Relaxed structures: CuInSSe

Films of CuInSSe with (11-20) faces were cut to different thicknesses. Each has the bulk's composition, and bare surfaces. Indices refer to the conventional cell of the ordered crystal (P3m1). The in-plane lattice was held at the bulk's, and all atoms relaxed.

CuInSSe (P3m1), relaxed in PBEsol (GPAW):
{"group": "P3m1", "cell": {"a": 3.994, "c": 6.545}, "sites": [["Cu", "1a", 0, 0, 0.9913], ["In", "1b", "1/3", "2/3", 0.5151], ["S", "1a", 0, 0, 0.3433], ["Se", "1b", "1/3", "2/3", 0.9021]]}

The (11-20) surface of CuInSSe (P3m1), 4.0 Å film, relaxed in PBEsol (GPAW):
8
Lattice="6.5454 0 0 0 6.9175 0 0 0 14.9964" pbc="T T F"
Se 0.732 3.507 6.135
S 4.41 5.76 6.619
In 3.039 3.79 7.015
Cu 6.535 5.389 7.315
Cu 6.535 1.931 7.681
In 3.039 0.331 7.982
S 4.41 2.302 8.377
Se 0.732 0.048 8.861

The (11-20) surface of CuInSSe (P3m1), 6.0 Å film, relaxed in PBEsol (GPAW):
12
Lattice="6.5454 0 0 0 6.9175 0 0 0 16.9929" pbc="T T F"
Se 0.649 3.11 6.212
S 4.447 5.826 6.558
In 2.891 3.986 6.785
Cu 0.037 5.153 7.188
Se 0.803 0.064 8.496
In 3.387 0.135 8.496
S 4.226 2.531 8.496
Cu 0.047 2.625 8.496
Cu 0.037 5.153 9.805
In 2.891 3.986 10.208
S 4.447 5.826 10.435
Se 0.649 3.11 10.781

The (11-20) surface of CuInSSe (P3m1), 8.0 Å film, relaxed in PBEsol (GPAW):
16
Lattice="6.5454 0 0 0 6.9175 0 0 0 18.9893" pbc="T T F"
Se 0.621 3.164 6.055
S 4.45 5.723 6.709
In 2.781 3.957 6.945
Cu 0.074 5.092 7.297
Cu 0.083 2.498 8.301
S 4.281 2.461 8.418
In 3.313 0.127 8.459
Se 0.739 0.037 8.585
Se 0.739 3.495 10.405
In 3.313 3.586 10.53
S 4.281 5.92 10.571
Cu 0.083 5.957 10.688
Cu 0.074 1.633 11.692
In 2.781 0.498 12.044
S 4.45 2.264 12.28
Se 0.621 6.623 12.935
